Relaxed structures from a DFT study of interstitial Ti in BN (F-43m)

They can include metastable forms and reference structures, such as a clean host or a free molecule. Learned potentials proposed many of the starting structures, and made any amorphous part.

A periodic cell (B64N64Ti, net moment 2 μB), relaxed in HSE06:
129
Lattice="-7.2194 0 7.2194 0 7.2194 7.2194 -7.2194 7.2194 0" pbc="T T T"
B -3.561 3.612 0.072
B -0.025 1.779 1.78
B -5.411 3.619 1.8
B -1.792 3.603 1.823
B -5.419 7.206 1.798
N -2.711 2.703 2.707
N -4.508 4.517 2.707
N -6.323 6.306 2.7
N -8.137 8.104 2.698
B -5.48 8.938 3.545
B -5.424 1.824 3.601
B -1.825 1.789 3.603
B -7.225 3.619 3.614
B -3.611 3.609 3.608
B -0.055 3.586 3.565
B -5.418 5.413 3.607
B -1.807 5.418 3.611
B -7.227 7.206 3.605
B -3.616 7.216 3.606
B -8.997 5.444 3.674
N -4.514 2.712 4.508
N -6.316 4.517 4.515
N -2.709 4.514 4.508
N -4.515 6.317 4.508
N -8.09 6.352 4.527
N -9.934 8.121 4.514
N -6.346 8.088 4.494
N -8.15 9.907 4.498
B -5.692 10.553 5.218
B -3.613 1.803 5.411
B -5.417 3.609 5.414
B -1.815 3.606 5.409
B -7.201 5.425 5.433
B -3.613 5.415 5.412
B -0.02 5.408 5.417
B -5.42 7.216 5.409
B -1.808 7.221 5.414
B -8.989 7.263 5.428
B -7.253 8.996 5.405
B -3.615 9.006 5.411
B -8.955 3.613 5.462
B -10.408 5.368 5.839
N -6.316 2.703 6.312
N -4.514 4.514 6.314
N -6.308 6.329 6.324
N -2.712 6.317 6.311
N -11.728 8.12 6.308
N -8.114 8.144 6.322
N -4.516 8.125 6.31
N -9.929 9.93 6.313
N -6.362 9.885 6.323
N -8.13 11.73 6.313
N -8.058 4.514 6.376
N -9.801 6.458 6.442
B -5.422 1.789 7.2
B -7.202 3.603 7.232
B -3.616 3.606 7.21
B -12.568 5.441 7.248
B -5.414 5.418 7.218
B -1.808 5.412 7.216
B -7.206 7.24 7.223
B -3.611 7.222 7.216
B -9.021 9.045 7.223
B -5.407 9.036 7.215
B -1.808 9.012 7.216
B -7.219 10.842 7.218
B -7.217 14.422 7.207
B -8.943 5.428 7.303
B -10.816 7.262 7.255
N -8.126 2.695 8.116
N -6.325 4.512 8.111
N -8.094 6.343 8.149
N -4.516 6.326 8.115
N -13.544 8.103 8.105
N -9.92 8.145 8.13
N -6.314 8.148 8.111
N -2.713 8.115 8.117
N -11.744 9.909 8.094
N -8.121 9.947 8.122
N -4.507 9.932 8.122
N -9.929 11.73 8.112
N -6.301 11.735 8.109
N -8.126 13.525 8.115
N -9.864 4.513 8.187
N -11.716 6.354 8.154
B -5.459 3.587 8.972
B -10.811 5.424 9.044
B -7.234 5.42 9.012
B -3.607 5.41 9.005
B -9.021 7.24 9.039
B -5.417 7.26 8.995
B -10.839 8.995 8.991
B -7.22 9.049 9.024
B -3.615 9.032 9.016
B -9.026 10.843 9.025
B -7.222 12.628 9.021
B -9.036 14.423 9.026
N -11.779 11.701 9.809
N -8.132 4.511 9.916
N -9.918 6.329 9.936
N -6.382 6.369 9.86
N -11.748 8.088 9.897
N -8.131 8.149 9.928
N -4.519 8.159 9.893
N -13.576 9.897 9.885
N -9.92 9.888 9.883
N -6.321 9.945 9.922
N -8.132 11.736 9.941
N -9.943 13.522 9.941
B -11.021 10.554 10.56
B -5.524 5.588 10.715
B -3.64 7.247 10.809
B -7.249 7.259 10.828
B -9.028 9.035 10.839
N -11.825 9.773 11.633
N -11.866 13.699 11.592
N -8.128 6.326 11.726
N -9.932 8.125 11.727
N -6.349 8.159 11.723
N -8.12 9.933 11.736
N -13.658 11.698 11.677
Ti -11.61 11.766 11.865
N -9.693 11.871 11.958
B -5.433 7.245 12.602
B -7.228 9.032 12.629
N -8.124 8.114 13.529
N -9.924 9.924 13.537
N -13.518 13.52 13.516
N -11.494 11.873 13.778

A periodic cell (B64N64Ti, charge +1, net moment 3 μB), relaxed in HSE06:
129
Lattice="-7.2194 0 7.2194 0 7.2194 7.2194 -7.2194 7.2194 0" pbc="T T T"
B -3.559 3.594 0.078
B -3.611 1.812 1.799
B -0.021 1.779 1.785
B -5.411 3.618 1.805
B -1.793 3.599 1.823
B -3.595 5.421 1.826
B -5.42 7.208 1.8
N -2.709 2.703 2.708
N -4.508 4.516 2.707
N -6.32 6.309 2.702
N -8.133 8.106 2.701
B -5.423 1.826 3.601
B -1.824 1.789 3.602
B -7.22 3.618 3.614
B -3.611 3.609 3.609
B -0.06 3.585 3.565
B -5.416 5.413 3.609
B -1.81 5.418 3.613
B -7.225 7.208 3.604
B -3.613 7.215 3.61
B -5.471 8.946 3.554
B -8.99 5.439 3.659
N -4.515 2.711 4.508
N -6.316 4.516 4.515
N -2.709 4.514 4.509
N -8.093 6.345 4.524
N -4.513 6.319 4.51
N -9.935 8.119 4.512
N -6.338 8.1 4.499
N -8.148 9.909 4.499
B -5.709 10.578 5.268
B -7.226 1.811 5.413
B -3.615 1.804 5.409
B -5.415 3.609 5.413
B -1.819 3.608 5.41
B -7.199 5.421 5.43
B -3.612 5.416 5.413
B -0.033 5.417 5.428
B -5.415 7.215 5.412
B -1.807 7.221 5.419
B -8.994 7.255 5.421
B -7.262 8.99 5.401
B -3.601 9.002 5.425
B -8.948 3.595 5.465
B -10.413 5.336 5.832
N -6.315 2.703 6.313
N -4.514 4.514 6.314
N -6.308 6.328 6.322
N -2.711 6.319 6.312
N -11.73 8.119 6.307
N -8.117 8.139 6.319
N -4.513 8.126 6.313
N -9.931 9.928 6.312
N -6.363 9.89 6.333
N -8.134 11.732 6.317
N -8.063 4.51 6.37
N -9.816 6.434 6.427
B -5.423 1.789 7.201
B -7.202 3.599 7.232
B -3.615 3.608 7.206
B -5.412 5.419 7.215
B -1.809 5.417 7.216
B -7.208 7.236 7.22
B -3.607 7.221 7.217
B -10.824 7.255 7.25
B -9.024 9.043 7.22
B -5.402 9.027 7.224
B -1.801 9.008 7.224
B -7.231 10.848 7.228
B -7.218 14.425 7.213
B -12.585 5.438 7.254
B -8.944 5.419 7.301
N -8.122 2.695 8.12
N -6.324 4.513 8.112
N -11.718 6.345 8.149
N -8.1 6.339 8.143
N -4.514 6.327 8.114
N -13.541 8.106 8.109
N -9.923 8.14 8.126
N -6.316 8.147 8.109
N -2.71 8.114 8.121
N -11.743 9.909 8.095
N -8.122 9.945 8.121
N -4.506 9.928 8.127
N -9.926 11.732 8.108
N -6.305 11.735 8.114
N -8.125 13.527 8.117
N -9.872 4.51 8.18
B -5.46 3.586 8.966
B -7.239 5.418 9.006
B -3.596 5.418 8.992
B -9.024 7.236 9.037
B -5.415 7.265 8.989
B -10.843 8.991 8.983
B -7.22 9.049 9.025
B -9.017 10.848 9.014
B -7.221 12.632 9.024
B -9.031 14.426 9.026
N -6.393 6.377 9.85
N -11.76 11.699 9.804
N -8.13 4.513 9.918
N -9.92 6.328 9.934
N -11.743 8.1 9.905
N -8.134 8.148 9.927
N -4.519 8.159 9.891
N -13.565 9.903 9.896
N -9.911 9.891 9.881
N -6.321 9.944 9.922
N -8.129 11.735 9.937
N -9.941 13.522 9.94
B -10.972 10.583 10.541
B -5.538 5.628 10.699
B -7.255 7.265 10.83
B -3.635 7.256 10.801
B -9.02 9.027 10.843
N -11.876 13.714 11.583
N -8.128 6.326 11.728
N -9.929 8.126 11.729
N -6.351 8.159 11.724
N -11.798 9.808 11.665
N -8.116 9.928 11.737
N -13.659 11.696 11.702
Ti -11.631 11.813 11.836
N -9.71 11.827 11.927
B -5.441 7.255 12.607
N -8.121 8.114 13.533
N -9.917 9.918 13.545
N -13.52 13.521 13.519
N -11.534 11.825 13.754

A periodic cell (B64N64Ti, charge +4), relaxed in DD-RSH-CAM:
129
Lattice="-7.2194 0 7.2194 0 7.2194 7.2194 -7.2194 7.2194 0" pbc="T T T"
B -1.805 1.803 0.048
B -3.61 3.626 0.032
B -1.812 0.046 1.82
B -3.599 1.817 1.84
B -5.273 3.628 1.828
B -1.795 3.62 1.826
B -7.23 5.596 1.752
N -2.703 2.718 2.728
N -4.486 4.533 2.726
N -6.316 6.339 2.716
N -8.121 8.135 2.723
B -3.63 0.031 3.643
B -3.583 3.618 3.637
B -1.8 5.42 3.622
B -5.34 5.48 3.63
B -3.609 7.229 3.621
B -7.209 7.256 3.614
B -9.019 9.039 3.626
B -5.383 1.784 3.696
B -9.148 5.549 3.666
Ti -7.526 3.928 4.03
N -4.506 2.721 4.536
N -2.705 4.523 4.529
N -8.101 6.304 4.509
N -4.484 6.359 4.529
N -9.924 8.128 4.529
N -6.317 8.132 4.523
N -8.122 9.935 4.522
N -6.092 4.667 4.68
B -1.811 3.615 5.409
B -10.838 5.443 5.444
B -3.596 5.43 5.438
B -12.623 7.225 5.437
B -9.042 7.239 5.444
B -1.81 7.216 5.438
B -5.403 7.252 5.435
B -10.823 9.024 5.438
B -7.224 9.03 5.405
B -3.632 9.023 5.435
B -7.221 1.738 5.498
B -5.337 3.621 5.498
B -7.16 5.513 5.53
N -6.314 2.715 6.334
N -8.099 4.5 6.314
N -9.922 6.322 6.326
N -2.711 6.331 6.335
N -11.727 8.128 6.331
N -8.122 8.13 6.33
N -4.521 8.141 6.344
N -9.922 9.933 6.332
N -6.314 9.935 6.311
N -8.129 11.749 6.31
N -4.481 4.526 6.366
N -6.302 6.368 6.375
B -7.222 10.843 7.075
B -7.216 0.027 7.232
B -3.626 3.617 7.232
B -9.03 5.43 7.242
B -1.821 5.441 7.215
B -12.582 5.476 7.18
B -10.83 7.231 7.229
B -3.615 7.234 7.246
B -12.627 9.028 7.242
B -9.075 8.983 7.18
B -5.416 9.036 7.238
B -7.203 3.604 7.256
B -5.402 5.425 7.267
B -7.225 7.231 7.252
N -8.119 2.716 8.14
N -9.919 4.522 8.131
N -6.315 4.52 8.14
N -11.729 6.324 8.129
N -8.121 6.319 8.131
N -13.532 8.134 8.134
N -9.923 8.13 8.129
N -6.322 8.126 8.145
N -11.734 9.933 8.134
N -4.506 9.942 8.145
N -8.104 9.963 8.147
N -6.342 11.725 8.146
N -9.972 11.753 8.103
N -8.132 13.592 8.103
N -4.517 6.338 8.152
N -2.718 8.137 8.152
B -10.802 5.435 9.032
B -7.219 5.414 9.046
B -3.645 5.432 9.039
B -9.034 7.204 9.032
B -12.621 7.252 9.026
B -7.227 8.893 9.046
B -14.433 9.04 9.042
B -10.85 9.022 9.026
B -12.64 10.833 9.042
B -7.21 10.831 9.022
B -9.195 10.85 8.971
B -5.417 7.219 9.06
N -8.193 11.813 9.682
N -8.12 4.52 9.941
N -9.924 6.326 9.935
N -6.318 6.323 9.947
N -11.73 8.132 9.933
N -8.132 8.107 9.945
N -13.536 9.936 9.94
N -9.938 9.937 9.935
N -6.362 9.984 9.902
N -11.734 11.741 9.942
N -9.949 13.57 9.937
N -4.53 8.15 9.957
B -7.218 3.62 10.838
B -12.637 9.038 10.835
B -9.08 8.96 10.849
B -10.855 10.83 10.834
B -12.638 12.64 10.846
B -7.217 7.203 10.856
N -8.122 6.325 11.748
N -9.958 8.104 11.748
N -11.73 9.937 11.742
N -13.534 11.742 11.742
N -9.903 11.721 11.729
N -11.727 13.544 11.749
N -6.321 8.126 11.755
N -8.266 9.712 11.899
B -7.214 5.431 12.628
B -12.629 10.845 12.625
B -9.111 10.78 12.749
N -11.729 11.743 13.549
N -8.125 8.102 13.585
N -9.967 9.922 13.594
N -13.532 13.543 13.552

A periodic cell (B64N64Ti, charge +2), relaxed in DD-RSH-CAM:
129
Lattice="-7.2194 0 7.2194 0 7.2194 7.2194 -7.2194 7.2194 0" pbc="T T T"
B -5.432 5.41 0.021
B -1.754 0.042 1.732
B -3.581 1.869 1.732
B -5.419 3.621 1.8
B -7.222 5.423 1.801
N -2.698 2.733 2.68
N -4.517 4.519 2.695
N -6.323 6.325 2.695
N -8.109 8.144 2.68
B -3.234 0.39 3.37
B -5.42 1.842 3.615
B -1.755 1.868 3.592
B -3.613 3.629 3.594
B -0.062 3.561 3.592
B -9.001 5.422 3.615
B -5.419 5.423 3.596
B -7.214 7.229 3.594
N -4.512 2.718 4.498
N -6.323 4.519 4.496
N -2.713 4.518 4.498
N -8.124 6.33 4.498
N -4.518 6.324 4.497
N -6.324 8.129 4.499
N -9.856 8.205 4.522
N -8.128 9.934 4.505
B -3.619 1.837 5.423
B -5.425 3.618 5.397
B -1.816 3.623 5.41
B -7.224 5.417 5.397
B -3.616 5.423 5.394
B -0.031 5.424 5.423
B -9.005 7.223 5.423
B -5.419 7.225 5.394
B -7.22 9.025 5.41
B -5.417 10.81 5.423
B -10.805 5.391 5.562
B -12.67 7.256 5.562
N -6.323 2.711 6.293
N -8.131 4.519 6.293
N -4.519 4.516 6.295
N -6.326 6.322 6.295
N -2.71 6.325 6.296
N -8.121 8.13 6.312
N -4.517 8.132 6.295
N -9.931 9.94 6.311
N -6.325 9.927 6.312
N -8.134 11.737 6.312
N -9.887 6.33 6.356
N -11.731 8.174 6.357
B -5.42 1.823 7.219
B -7.237 3.604 7.179
B -3.623 3.607 7.194
B -9.019 5.422 7.219
B -5.438 5.404 7.17
B -1.801 5.428 7.195
B -10.823 7.238 7.24
B -7.235 7.219 7.194
B -3.598 7.244 7.17
B -0.017 7.226 7.218
B -9.029 9.032 7.22
B -5.413 9.041 7.195
B -7.227 10.835 7.221
B -3.616 10.825 7.218
N -8.128 2.714 8.091
N -9.932 4.518 8.106
N -6.338 4.504 8.075
N -11.738 6.324 8.116
N -8.131 6.32 8.102
N -4.518 6.324 8.075
N -13.543 8.129 8.106
N -9.925 8.136 8.127
N -6.332 8.137 8.094
N -2.698 8.144 8.075
N -11.741 9.93 8.102
N -8.128 9.933 8.12
N -4.514 9.938 8.102
N -9.924 11.729 8.094
N -6.33 11.731 8.126
N -8.124 13.547 8.103
B -3.585 5.391 8.89
B -5.452 7.257 8.89
B -7.221 1.808 8.991
B -9.034 3.621 8.991
B -5.455 3.558 8.951
B -10.835 5.421 9.013
B -7.283 5.386 8.951
B -12.64 7.227 9.014
B -9.034 7.225 9.02
B -10.837 9.027 9.02
B -7.231 9.038 9.026
B -9.024 10.829 9.026
N -8.146 4.504 9.899
N -9.932 6.322 9.914
N -6.399 6.28 9.862
N -11.738 8.128 9.915
N -8.125 8.126 9.92
N -4.475 8.207 9.864
N -13.558 9.915 9.9
N -9.935 9.936 9.92
N -6.32 9.931 9.92
N -11.781 11.66 9.863
N -8.131 11.741 9.92
N -9.856 13.586 9.862
B -5.802 5.038 10.59
Ti -4.519 6.325 10.58
B -9.041 5.419 10.814
B -10.836 7.225 10.816
B -7.255 7.226 10.833
B -12.643 9.019 10.813
B -9.031 9.03 10.824
B -10.836 10.805 10.834
B -7.225 10.837 10.824
N -8.131 6.318 11.717
N -9.932 8.129 11.715
N -6.299 8.104 11.716
N -11.743 9.929 11.717
N -8.128 9.934 11.716
N -13.618 11.662 11.741
N -9.957 11.763 11.716
N -11.737 13.543 12.22
B -9.031 7.23 12.616
B -10.83 9.03 12.616
B -7.225 9.031 12.622
B -9.031 10.836 12.622
N -8.125 8.128 13.512
N -9.933 9.936 13.513
N -11.744 11.693 13.576
N -13.587 13.537 13.576
B -9.018 9.043 14.398

A periodic cell (B64N64Ti, charge +1, net moment 1 μB), relaxed in DD-RSH-CAM:
129
Lattice="-7.2194 0 7.2194 0 7.2194 7.2194 -7.2194 7.2194 0" pbc="T T T"
B -3.555 3.618 0.07
B -0.029 1.777 1.777
B -5.41 3.622 1.802
B -1.795 3.6 1.823
B -5.423 7.205 1.797
N -2.711 2.702 2.705
N -4.508 4.518 2.706
N -6.324 6.307 2.699
N -8.139 8.104 2.696
B -5.492 8.922 3.532
B -5.422 1.823 3.603
B -1.826 1.788 3.6
B -7.223 3.622 3.615
B -3.612 3.609 3.608
B -0.063 3.581 3.557
B -5.418 5.413 3.607
B -1.81 5.418 3.612
B -7.228 7.205 3.602
B -3.618 7.213 3.606
B -8.992 5.453 3.668
N -4.515 2.711 4.508
N -6.316 4.518 4.515
N -2.71 4.514 4.508
N -4.515 6.317 4.508
N -8.089 6.354 4.526
N -9.935 8.117 4.514
N -6.348 8.087 4.491
N -8.147 9.91 4.495
B -5.686 10.54 5.231
B -3.614 1.804 5.41
B -5.416 3.609 5.413
B -1.816 3.608 5.408
B -7.197 5.426 5.431
B -3.613 5.415 5.412
B -0.024 5.415 5.42
B -5.419 7.214 5.406
B -1.809 7.22 5.416
B -8.979 7.273 5.425
B -7.257 8.993 5.401
B -3.609 8.995 5.415
B -8.956 3.617 5.469
B -10.375 5.395 5.87
N -6.317 2.702 6.312
N -4.515 4.514 6.313
N -6.306 6.329 6.323
N -2.712 6.318 6.311
N -11.728 8.118 6.307
N -8.11 8.149 6.322
N -4.516 8.126 6.307
N -9.93 9.931 6.312
N -6.361 9.887 6.319
N -8.128 11.731 6.31
N -8.061 4.515 6.376
N -9.794 6.477 6.448
B -5.425 1.788 7.199
B -7.203 3.6 7.231
B -3.616 3.608 7.208
B -5.412 5.418 7.216
B -1.81 5.415 7.215
B -7.201 7.242 7.222
B -3.609 7.221 7.216
B -5.404 9.034 7.216
B -1.807 9.012 7.218
B -9.02 9.051 7.223
B -7.221 10.847 7.219
B -7.221 14.425 7.209
B -8.927 5.424 7.318
B -12.574 5.453 7.253
B -10.819 7.272 7.265
N -8.128 2.695 8.114
N -6.326 4.511 8.111
N -4.515 6.326 8.115
N -13.546 8.104 8.104
N -9.92 8.149 8.133
N -6.311 8.149 8.112
N -2.714 8.116 8.116
N -11.746 9.91 8.096
N -4.506 9.941 8.116
N -8.119 9.951 8.123
N -9.932 11.731 8.114
N -6.298 11.738 8.107
N -8.128 13.527 8.114
N -9.865 4.514 8.183
N -8.091 6.345 8.151
N -11.717 6.355 8.154
B -5.466 3.581 8.964
B -10.813 5.426 9.048
B -7.236 5.42 9.009
B -3.605 5.415 9.001
B -9.022 7.242 9.043
B -5.412 7.26 8.994
B -10.843 8.991 8.987
B -3.613 9.031 9.017
B -7.217 9.052 9.026
B -9.024 10.847 9.022
B -7.222 12.633 9.021
B -9.035 14.425 9.024
N -11.792 11.708 9.823
N -8.132 4.511 9.915
N -9.919 6.33 9.936
N -6.379 6.372 9.863
N -11.751 8.087 9.894
N -8.13 8.15 9.931
N -4.519 8.149 9.901
N -13.579 9.895 9.882
N -9.923 9.889 9.883
N -6.319 9.946 9.923
N -8.134 11.738 9.943
N -9.943 13.521 9.94
B -11.01 10.537 10.56
B -5.569 5.528 10.68
B -3.634 7.235 10.811
B -7.25 7.261 10.833
B -9.027 9.033 10.841
N -11.84 9.767 11.616
N -11.832 13.639 11.633
N -8.128 6.326 11.727
N -9.935 8.126 11.726
N -6.342 8.149 11.724
N -8.126 9.941 11.737
N -13.644 11.709 11.664
Ti -11.608 11.734 11.867
N -9.716 11.9 11.969
B -5.434 7.234 12.609
B -7.227 9.031 12.632
N -8.126 8.116 13.529
N -9.928 9.932 13.533
N -13.521 13.52 13.518
N -11.484 11.906 13.753

A periodic cell (B64N64Ti), relaxed in DD-RSH-CAM:
129
Lattice="-7.2194 0 7.2194 0 7.2194 7.2194 -7.2194 7.2194 0" pbc="T T T"
B -5.686 6.933 1.597
B -3.6 1.799 1.807
B -3.607 5.398 1.8
B -7.221 9.012 1.8
N -2.699 2.7 2.706
N -4.504 4.511 2.704
N -6.344 6.276 2.715
N -8.108 8.114 2.704
B -7.18 3.625 3.632
B -3.601 3.604 3.612
B -8.994 5.44 3.633
B -5.39 5.42 3.617
B -7.199 7.229 3.618
B -9.015 9.017 3.612
N -4.504 2.699 4.516
N -6.285 4.522 4.528
N -2.707 4.501 4.507
N -8.097 6.334 4.528
N -4.496 6.331 4.508
N -9.921 8.115 4.516
N -6.287 8.123 4.509
N -8.117 9.911 4.507
B -8.994 3.625 5.448
B -5.39 3.609 5.427
B -7.192 5.427 5.435
B -3.604 5.41 5.417
B -0.028 5.371 5.379
B -9.01 7.229 5.428
B -5.395 7.223 5.417
B -1.807 7.21 5.411
B -10.827 9.011 5.405
B -7.209 9.015 5.418
B -9.03 10.808 5.418
B -5.409 10.812 5.411
N -11.821 8.017 6.167
N -6.343 2.708 6.281
N -8.096 4.522 6.34
N -4.496 4.503 6.336
N -9.911 6.276 6.282
N -6.296 6.323 6.328
N -2.705 6.308 6.314
N -8.115 8.123 6.337
N -4.494 8.124 6.322
N -9.931 9.907 6.341
N -6.31 9.914 6.314
N -8.132 11.706 6.306
B -5.682 1.592 6.943
B -11.025 6.938 6.946
B -7.199 3.61 7.237
B -9.009 5.42 7.237
B -5.395 5.41 7.231
B -0.085 7.146 7.153
B -7.209 7.224 7.231
B -3.599 7.213 7.221
B -5.405 9.019 7.221
B -1.799 9.015 7.22
B -7.216 10.812 7.218
B -3.603 10.821 7.22
B -5.473 12.534 7.154
B -9.026 12.622 7.218
B -8.989 9.056 7.279
B -10.782 10.85 7.279
N -11.822 6.161 8.02
N -13.676 8.016 8.02
N -8.108 2.698 8.12
N -9.92 4.511 8.121
N -6.287 4.504 8.129
N -8.115 6.332 8.129
N -4.494 6.316 8.13
N -6.303 8.124 8.13
N -2.697 8.117 8.123
N -4.502 9.922 8.123
N -8.073 9.965 8.142
N -6.334 11.693 8.108
N -9.873 11.765 8.142
N -8.145 13.504 8.107
Ti -11.648 8.191 8.199
N -9.744 8.316 8.323
N -11.522 10.094 8.321
B -9.015 3.604 9.026
B -7.209 5.41 9.023
B -5.405 7.213 9.027
B -7.193 9.035 9.043
B -5.407 10.82 9.024
B -10.803 12.645 9.043
B -7.235 12.604 9.022
B -9.018 14.431 9.023
B -8.989 7.272 9.064
B -12.566 10.849 9.063
B -8.945 10.893 9.063
B -10.553 9.283 9.294
N -8.117 4.501 9.917
N -9.931 6.336 9.913
N -6.311 6.308 9.92
N -4.502 8.117 9.928
N -13.502 9.907 9.913
N -6.293 9.933 9.94
N -9.905 13.545 9.939
N -8.073 8.135 9.972
N -11.703 11.765 9.972
N -8.078 11.761 9.952
N -11.521 8.316 10.101
N -9.756 10.084 10.091
B -9.03 5.41 10.816
B -7.216 7.21 10.82
B -5.407 9.015 10.828
B -14.428 10.808 10.816
B -12.628 12.622 10.82
B -10.823 14.431 10.828
B -10.783 7.271 10.857
B -12.566 9.055 10.857
B -8.945 9.055 10.902
B -10.784 10.893 10.902
N -8.132 6.3 11.712
N -6.333 8.101 11.699
N -13.538 11.706 11.712
N -11.737 13.506 11.699
N -9.872 8.135 11.771
N -8.077 9.947 11.767
N -11.703 9.966 11.771
N -9.891 11.761 11.767
B -5.472 7.146 12.542
B -7.234 9.015 12.611
B -10.823 12.604 12.612
B -10.803 9.035 12.653
N -8.145 8.101 13.51
N -11.737 11.693 13.511
N -13.584 13.473 13.478
N -9.905 9.934 13.552

A periodic cell (B64N64Ti, charge -1, net moment 1 μB), relaxed in DD-RSH-CAM:
129
Lattice="-7.2194 0 7.2194 0 7.2194 7.2194 -7.2194 7.2194 0" pbc="T T T"
B -3.551 3.615 0.073
B -0.02 1.781 1.785
B -5.409 3.616 1.797
B -1.792 3.605 1.826
B -5.414 7.206 1.797
N -2.711 2.7 2.707
N -4.508 4.516 2.707
N -6.322 6.305 2.7
N -8.138 8.102 2.7
B -1.826 1.787 3.606
B -7.228 3.616 3.616
B -3.611 3.608 3.606
B -0.05 3.593 3.565
B -5.418 5.413 3.607
B -7.228 7.207 3.611
B -3.617 7.221 3.604
B -5.469 8.951 3.556
B -9.004 5.432 3.698
N -4.516 2.711 4.506
N -6.316 4.516 4.515
N -2.711 4.514 4.507
N -4.515 6.318 4.508
N -8.088 6.354 4.529
N -9.938 8.12 4.511
N -6.346 8.089 4.495
N -8.153 9.907 4.497
B -5.69 10.593 5.235
B -3.615 1.799 5.409
B -5.418 3.608 5.413
B -1.814 3.604 5.407
B -7.202 5.424 5.437
B -3.613 5.417 5.412
B -0.017 5.403 5.409
B -5.422 7.221 5.408
B -8.997 7.261 5.434
B -7.25 9 5.409
B -3.621 9.02 5.405
B -8.953 3.616 5.471
B -10.392 5.331 5.85
N -6.316 2.7 6.311
N -4.516 4.514 6.312
N -6.306 6.33 6.323
N -2.712 6.318 6.31
N -11.73 8.119 6.304
N -8.117 8.144 6.321
N -4.517 8.128 6.309
N -9.932 9.93 6.311
N -6.37 9.884 6.322
N -8.132 11.73 6.312
N -8.045 4.511 6.384
N -9.807 6.464 6.437
B -5.418 1.787 7.199
B -7.199 3.605 7.234
B -3.618 3.604 7.211
B -12.547 5.429 7.238
B -5.417 5.419 7.219
B -1.809 5.409 7.216
B -7.21 7.241 7.222
B -3.614 7.225 7.215
B -10.811 7.26 7.248
B -9.023 9.043 7.222
B -5.411 9.041 7.211
B -1.808 9.012 7.217
B -7.216 10.837 7.215
B -7.21 14.416 7.205
B -8.952 5.433 7.293
N -8.123 2.692 8.119
N -6.329 4.512 8.107
N -8.095 6.344 8.147
N -4.517 6.328 8.111
N -13.542 8.102 8.104
N -9.921 8.144 8.128
N -6.317 8.148 8.109
N -2.711 8.111 8.12
N -11.746 9.909 8.09
N -8.122 9.947 8.121
N -4.506 9.929 8.123
N -9.931 11.73 8.111
N -6.298 11.731 8.107
N -8.126 13.522 8.115
N -9.858 4.51 8.198
N -11.714 6.354 8.153
B -5.46 3.594 8.975
B -10.808 5.423 9.042
B -7.237 5.422 9.008
B -3.616 5.405 9.007
B -9.023 7.241 9.036
B -5.422 7.259 8.994
B -10.835 9.001 8.995
B -7.222 9.049 9.023
B -3.618 9.03 9.015
B -9.03 10.837 9.029
B -7.221 12.625 9.022
B -9.038 14.417 9.033
N -11.797 11.706 9.794
N -8.135 4.511 9.913
N -9.92 6.33 9.936
N -6.386 6.368 9.857
N -11.747 8.089 9.897
N -8.134 8.149 9.926
N -4.522 8.159 9.89
N -13.575 9.899 9.885
N -9.923 9.886 9.874
N -6.321 9.945 9.921
N -8.134 11.732 9.944
N -9.948 13.516 9.946
B -11.007 10.596 10.564
B -5.529 5.568 10.705
B -9.026 5.419 10.828
B -3.649 7.24 10.812
B -7.25 7.258 10.824
B -9.034 9.041 10.834
B -5.426 9.04 10.818
N -11.828 9.774 11.634
N -11.873 13.702 11.583
N -8.131 6.327 11.725
N -9.934 8.128 11.725
N -6.352 8.158 11.721
N -8.119 9.93 11.737
N -13.67 11.701 11.665
Ti -11.614 11.775 11.854
N -9.668 11.877 12.004
B -9.029 7.224 12.631
B -5.429 7.238 12.592
B -7.229 9.03 12.626
N -8.122 8.111 13.53
N -9.917 9.919 13.544
N -13.514 13.514 13.511
N -11.456 11.874 13.793
